Orthorhombic BaZn2Al from first principles

The starting structure is a calculated one from the Alexandria database (agm002368104).

Method
PBEsol: plane-wave DFT (VASP), gave the structure
MACE-MPA-0: machine-learned potential, relaxed for itself
BEEF-vdW: plane-wave DFT (VASP), relaxed for itself

Computing times, on virtual CPUs of a shared Intel Xeon server
Method | k-points | One run
PBEsol (VASP) | 9×9×5 | not given
BEEF-vdW (VASP) | 9×9×5 | not given
r2SCAN (GPAW) | 9×9×5 | 7.6 min on 8 CPUs
OFR2 (VASP) | 9×9×5 | not given
MACE-MPA-0 | n/a | under 1 s on 1 CPU
One run is the wall time to compute the 8-atom cell from scratch, at fixed geometry with those k-points, plus any analysis of its bands, orbitals and charges, which differs between methods.

BEEF-vdW is a GGA with nonlocal correlation for dispersion forces, fitted with surface chemistry in mind. The density of states is a broadened average over interpolated bands, and can be 20% or more from the value at the Fermi level itself.

Structure
{"space_group": "Cmcm (No. 63)", "abc_angstrom": [4.254, 12.438, 7.151], "angles": [90, 90, 90], "sites": [["Al", "4c", 0, 0.2364, 0.25], ["Zn", "8f", 0, 0.6723, 0.0692], ["Ba", "4c", 0, 0.0455, 0.75]]}

Properties
Method | Formation energy (eV/atom) | Volume per atom (Å³) | Density of states at E_F (states/eV per atom)
PBEsol | −0.183 | 23.65 | 0.52
MACE-MPA-0 | −0.173 | 25.39 | n/a
BEEF-vdW | −0.212 | 25.32 | 0.57

It has no band gap in PBEsol.

Stability
At 0 K, MACE-MPA-0 finds a vibration that is very soft or unstable.